Crystal record: LaYMg4Cd2 (P4/mmm)

LaYMg4Cd2 was built from CeCd3 (Fm-3m) by replacing Ce by Y, then making a 1 + 1 superlattice of Y and La (001) planes, then replacing 66.7% of the Cd by Mg in an ordered pattern.

Method
We optimised the atoms and lattice with plane-wave r2SCAN in our DFT code, keeping the symmetry. For comparison we relaxed it with PBEsol (our DFT code), the machine-learned potential SevenNet-0 and r2SCAN+D3(BJ) (our DFT code).

Computing times, on virtual CPUs of a shared AMD EPYC server
Method | k-points | One run
r2SCAN (our DFT code) | 8×8×6 | 75 s on 1 CPU
r2SCAN (VASP) | 8×8×6 | not given
PBEsol (our DFT code) | 8×8×6 | 48 s on 1 CPU
r2SCAN+D3(BJ) (our DFT code) | 8×8×6 | 39 s on 1 CPU
HSE06 (our DFT code) | 7×7×5 | 47 s on 8 CPUs
HSE12 (our DFT code) | 7×7×5 | 50 s on 8 CPUs
SevenNet-0 | n/a | under 1 s on 1 CPU
One run is the wall time to compute the 8-atom cell from scratch, at fixed geometry with those k-points, plus any analysis of its bands, orbitals and charges, which differs between methods.

The density of states is a broadened average over interpolated bands, and can be 20% or more from the value at the Fermi level itself.

Structure
Tetragonal, P4/mmm (No. 123), with a = 5.131 Å, c = 7.301 Å
Cd 1c (1/2, 1/2, 0), 1b (0, 0, 1/2)
Mg 4i (0, 1/2, 0.256)
La 1a (0, 0, 0)
Y 1d (1/2, 1/2, 1/2)

Stability
At 0 K, PBEsol finds no imaginary vibration at the zone centre, though SevenNet-0 finds it unstable, with imaginary vibration at the zone centre (down to 30i cm⁻¹). Its r2SCAN energy of mixing from LaYCd6 and LaYMg6 in the P4/mmm structure is +22 meV/atom.

Properties
Property | r2SCAN | PBEsol | SevenNet-0 | r2SCAN+D3(BJ)
Formation energy (eV/atom) | −0.169 | −0.161 | −0.174 | −0.177
Volume per atom (Å³) | 24.03 | 23.31 | 24.11 | 23.41
Bulk modulus (GPa) | 45 | 47 | 47 | n/a
Density of states within 0.4 eV of E_F (states/eV per atom) | 0.40 | 0.44 | n/a | 0.39
Shear modulus (GPa) | 28 | 28 | 11 | n/a
Debye temperature from elasticity (K) | 279 | 277 | 175 | n/a

It has no band gap in r2SCAN. It has none in HSE06 or HSE12 either. GAM in the program VASP disagrees on the density of states within 0.4 eV of E_F, giving 0.66 states/eV per atom.